Pt2B (Fddd)

The starting structure is a calculated one from the Alexandria database (agm002200705).

Method
Our DFT code relaxed the cell in r2SCAN, with our DFT code's soft PAW datasets, plane waves to 500 eV, Gaussian smearing of 0.1 eV. That geometry also served for the hybrid HSE06 (our DFT code). A copy was also relaxed with PBEsol (our DFT code) and the machine-learned potential PET-MAD-S 1.6.

Computing times, on virtual CPUs of a shared AMD EPYC server
Method | k-points | One run
r2SCAN (our DFT code) | 6×6×6 | 59 s on 1 CPU
r2SCAN (VASP) | 6×6×6 | not given
PBEsol (our DFT code) | 6×6×6 | 51 s on 1 CPU
MS1 (VASP) | 6×6×6 | not given
r2SCAN+SOC (our DFT code) | 6×6×6 | 96 s on 2 CPUs
HSE06 (our DFT code) | 6×6×6 | 72 s on 8 CPUs
PET-MAD-S 1.6 | n/a | under 1 s on 1 CPU
One run is the wall time to compute the 12-atom cell from scratch, at fixed geometry with those k-points, plus any analysis of its bands, orbitals and charges, which differs between methods.

HSE06 tends to make a metal's bands too wide and its moments too large, so a GGA is often nearer to measurement. The density of states is a broadened average over interpolated bands, and can be 20% or more from the value at the Fermi level itself.

Properties
Property | r2SCAN | HSE06 | PBEsol | PET-MAD-S 1.6
Formation energy (eV/atom) | −0.270 | n/a | −0.254 | −0.273
Volume per atom (Å³) | 13.13 | n/a | 12.89 | 13.18
Bulk modulus (GPa) | n/a | n/a | 259 | 215
Density of states within 0.4 eV of E_F (states/eV per atom) | 0.28 | 0.22 | 0.31 | n/a
Highest phonon at Γ (cm⁻¹) | n/a | n/a | 551 | 527

It has no band gap in r2SCAN. It has none in HSE06 either.

Stability
At 0 K, PBEsol finds no imaginary vibration at the zone centre.

Structure
The crystal is orthorhombic (Fddd). Its primitive cell in POSCAR format:
Pt2B
1.0
0 4.3924 5.3807
3.3341 0 5.3807
3.3341 4.3924 0
B Pt
4 8
Direct
0.965 0.965 0.535
0.285 0.285 0.715
0.535 0.535 0.965
0.715 0.715 0.285
0.8864 0.3636 0.0493
0.3636 0.8864 0.2007
0.3636 0.8864 0.7007
0.8864 0.3636 0.5493
0.7007 0.0493 0.3636
0.5493 0.2007 0.8864
0.0493 0.7007 0.8864
0.2007 0.5493 0.3636